Crystal record: YLi5F8 (I-4m2)

This crystal was derived from LaAg5F8 (I-4m2) by replacing Ag by Li, then replacing La by Y.

HSE06: hybrid DFT (our DFT code), gave the structure
r2SCAN: meta-GGA DFT (our DFT code), relaxed for itself
r2SCAN+SOC: meta-GGA DFT (our DFT code), relaxed for itself
SevenNet-l3i5: machine-learned potential, relaxed for itself

Computing times, on virtual CPUs of a shared Intel Xeon server
Method | k-points | One run
HSE06 (our DFT code) | 4×4×4 | 2.9 min on 1 CPU
r2SCAN (our DFT code) | 6×6×6 | 85 s on 1 CPU
r2SCAN+SOC (our DFT code) | 6×6×6 | 2.2 min on 2 CPUs
MN12-SX (VASP) | 3×3×3 | not given
HSE06+BSE (VASP) | 4×4×4 | not given
SevenNet-l3i5 | n/a | 2 s on 1 CPU
One run is the wall time to compute the 14-atom cell from scratch, at fixed geometry with those k-points, plus any analysis of its bands, orbitals and charges, which differs between methods. Semilocal runs correct the energies, forces and stresses of HSE06 (our DFT code) for a coarse k-mesh, and a single run's time leaves them out. The time of a method with +BSE in its name includes its semilocal bands and screening, but not the run whose gap it borrows.

The crystal is tetragonal (I-4m2). Its primitive cell in extended XYZ format, in Å:
14
Lattice="-3.3187 3.3187 3.197 3.3187 -3.3187 3.197 3.3187 3.3187 -3.197" pbc="T T T"
F 2.065 3.319 -0.997
F 3.319 2.065 0.997
F 1.253 0 2.2
F 0 1.253 4.194
F 1.301 3.319 2.771
F 0 4.62 0.426
F -1.301 3.319 2.771
F 0 2.017 0.426
Li 0 0 0
Li 1.759 3.319 0.926
Li 3.319 1.759 -0.926
Li 1.56 0 4.123
Li 0 1.56 2.271
Y 3.319 0 1.599

Y has 8 F at 2.15 to 2.41 Å.

At 0 K, HSE06 finds no imaginary vibration at the zone centre.

Property | HSE06 | r2SCAN | r2SCAN+SOC | SevenNet-l3i5
Band gap (eV) | 10.05 | 8.79 | 8.79 | n/a
Formation energy (eV/atom) | −3.375 | −3.484 | −3.484 | −3.268
Volume per atom (Å³) | 10.06 | 9.95 | 9.95 | 10.46
Bulk modulus (GPa) | n/a | n/a | n/a | 67
Harmonic-mean electron mass (m_e) | n/a | 0.755 | 0.755 | n/a
Shear modulus (GPa) | n/a | n/a | n/a | 30
Debye temperature from elasticity (K) | n/a | n/a | n/a | 473
Highest TO phonon at Γ (cm⁻¹) | 553 | 560 | n/a | 526

In HSE06 the gap is indirect. Excitons were added by the Bethe-Salpeter equation (HSE06+BSE, in VASP), on PBEsol bands moved rigidly to the gap of HSE06. In tests, such excitons' binding energies lay up to 35% above those of published calculations. The ions are held still. In a polar crystal their screening weakens the real binding, at times severalfold if it is well under 1 eV. The equation's k-mesh and limited bands can put its refractive index 5% off, or 10% near the absorption edge. HSE06's gap is often 1 to 3 eV too narrow in a wide-gap crystal, and about 1 eV in a thin film, which puts the excitons too low by as much, and an index up to 15% too high. In HSE06+BSE, the lowest direct exciton's binding energy is 2.15 eV, the lowest bright exciton's energy is 8.20 eV and the mean refractive index at 589 nm is 1.51. The binding energy counts from the smallest direct gap, and that exciton is dark or weak.